Computed properties of CaMgCo2Al8 (Cmmm)

The starting structure is that of CaCo2Al9 (P6/mmm), with 1/9 of the Al replaced by Mg in one ordered arrangement.

Method
The geometry is from PBE (VASP, 450 eV cutoff) under symmetry constraints. Values from the machine-learned potential PET-OMat-S follow a separate relaxation.

Computing times, on virtual CPUs of a shared server
Method | k-points | One run
PBE (VASP) | 5×5×9 | 2.5 min on 2 CPUs
r2SCAN (VASP) | 5×5×9 | 5.9 min on 4 CPUs
PET-OMat-S | n/a | under 1 s on 1 CPU
One run is the wall time to compute the 12-atom cell from scratch, at fixed geometry with those k-points, plus any analysis of its bands, orbitals and charges, which differs between methods.

The density of states is a broadened average over interpolated bands, and can be 20% or more from the value at the Fermi level itself. The properties listed below are for a state with no moment on Co.

Structure
The crystal is orthorhombic (Cmmm). Its primitive cell in POSCAR format:
CaMgCo2Al8
1.0
4.2593 6.9329 0
-8.1367 0 0
0 0 3.7939
Mg Al Ca Co
1 8 1 2
Direct
0.5 0.5 0
0 0.5 0
0.5 0 0
0.5721 0.7936 0.5
0.7936 0.5721 0.5
0.7891 0.2109 0.5
0.2109 0.7891 0.5
0.2064 0.4279 0.5
0.4279 0.2064 0.5
0 0 0
0.3283 0.6717 0
0.6717 0.3283 0

Properties
Property | Method and value
Formation energy (eV/atom) | PBE gives −0.312, PET-OMat-S gives −0.294
Volume per atom (Å³) | PBE gives 17.83, PET-OMat-S gives 17.91
Bulk modulus (GPa) | PET-OMat-S gives 65
Density of states within 0.4 eV of E_F (states/eV per atom) | PBE gives 0.29

It has no band gap in PBE, and the states at the Fermi level are mainly Co d and Al p.

Stability
At 0 K, PET-OMat-S finds no imaginary vibration in a supercell of 24 atoms.